Relaxed structures: In2TeS

Shear strain was applied to In2TeS between [100] and [010]. The strain is the decrease of the right angle between them, in hundredths of a radian. Indices refer to the conventional cell of the ordered crystal (Ima2). Only the atoms relaxed in the strained cells.

In2TeS (Ima2), unstable to distortion according to a learned potential, relaxed in PBE (GPAW):
{"group": "Ima2", "cell": {"a": 6.88, "b": 8.442, "c": 8.316}, "sites": [["In", "4a", 0, 0, 0.2491], ["In", "4a", 0, 0, 0.7637], ["S", "4b", 0.25, 0.1542, 0.9195], ["Te", "4b", 0.25, 0.6855, 0.0676]]}

In2TeS (Ima2), unstable to distortion according to a learned potential, relaxed in optB88-vdW (CP2K):
{"group": "Ima2", "cell": {"a": 6.945, "b": 8.391, "c": 8.328}, "sites": [["In", "4a", 0, 0, 0.2489], ["In", "4a", 0, 0, 0.7647], ["S", "4b", 0.25, 0.1586, 0.9206], ["Te", "4b", 0.25, 0.6863, 0.0658]]}

In2TeS (Ima2), +2.25% shear strain between [100] and [010], relaxed in PBE (GPAW) (doubtful):
{"group": "C2", "cell": {"a": 10.769, "b": 8.318, "c": 6.88, "beta": 128.41}, "sites": [["In", "2a", 0, 0.2493, 0], ["In", "2a", 0, 0.7649, 0], ["In", "2b", 0, 0.2499, 0.5], ["In", "2b", 0, 0.7624, 0.5], ["S", "4c", 0.1543, 0.9192, 0.4013], ["Te", "4c", 0.1855, 0.5675, 0.9322]]}

In2TeS (Ima2), +2.25% shear strain between [100] and [010], relaxed in optB88-vdW (CP2K):
{"group": "C2", "cell": {"a": 10.774, "b": 8.329, "c": 6.947, "beta": 128.85}, "sites": [["In", "2a", 0, 0.2529, 0], ["In", "2a", 0, 0.7672, 0], ["In", "2b", 0, 0.2455, 0.5], ["In", "2b", 0, 0.7619, 0.5], ["S", "4c", 0.1586, 0.9204, 0.4068], ["Te", "4c", 0.1864, 0.5658, 0.9341]]}

In2TeS (Ima2), +4.5% shear strain between [100] and [010], relaxed in PBE (GPAW) (doubtful):
{"group": "C2", "cell": {"a": 10.649, "b": 8.318, "c": 6.882, "beta": 127.63}, "sites": [["In", "2a", 0, 0.25, 0], ["In", "2a", 0, 0.7661, 0], ["In", "2b", 0, 0.2509, 0.5], ["In", "2b", 0, 0.7609, 0.5], ["S", "4c", 0.1544, 0.9189, 0.3984], ["Te", "4c", 0.1853, 0.5672, 0.9287]]}

In2TeS (Ima2), +4.5% shear strain between [100] and [010], relaxed in optB88-vdW (CP2K):
{"group": "C2", "cell": {"a": 10.653, "b": 8.329, "c": 6.948, "beta": 128.08}, "sites": [["In", "2a", 0, 0.2617, 0], ["In", "2a", 0, 0.772, 0], ["In", "2b", 0, 0.2349, 0.5], ["In", "2b", 0, 0.7574, 0.5], ["S", "4c", 0.1585, 0.9206, 0.4068], ["Te", "4c", 0.1865, 0.5664, 0.933]]}

In2TeS (Ima2), +6.75% shear strain between [100] and [010], relaxed in PBE (GPAW) (doubtful):
{"group": "C2", "cell": {"a": 10.529, "b": 8.318, "c": 6.884, "beta": 126.85}, "sites": [["In", "2a", 0, 0.2501, 0], ["In", "2a", 0, 0.7668, 0], ["In", "2b", 0, 0.2543, 0.5], ["In", "2b", 0, 0.7596, 0.5], ["S", "4c", 0.1546, 0.9181, 0.3954], ["Te", "4c", 0.185, 0.5665, 0.9248]]}

In2TeS (Ima2), +6.75% shear strain between [100] and [010], relaxed in r2SCAN (VASP):
{"group": "C2", "cell": {"a": 10.477, "b": 8.313, "c": 6.855, "beta": 126.89}, "sites": [["In", "2a", 0, 0.222, 0], ["In", "2a", 0, 0.7604, 0], ["In", "2b", 0, 0.2807, 0.5], ["In", "2b", 0, 0.7677, 0.5], ["S", "4c", 0.1532, 0.918, 0.3877], ["Te", "4c", 0.1813, 0.5665, 0.9173]]}

In2TeS (Ima2), +6.75% shear strain between [100] and [010], relaxed in optB88-vdW (CP2K):
{"group": "C2", "cell": {"a": 10.533, "b": 8.329, "c": 6.95, "beta": 127.31}, "sites": [["In", "2a", 0, 0.2655, 0], ["In", "2a", 0, 0.7757, 0], ["In", "2b", 0, 0.2292, 0.5], ["In", "2b", 0, 0.7544, 0.5], ["S", "4c", 0.1584, 0.9207, 0.4056], ["Te", "4c", 0.1864, 0.5669, 0.9311]]}
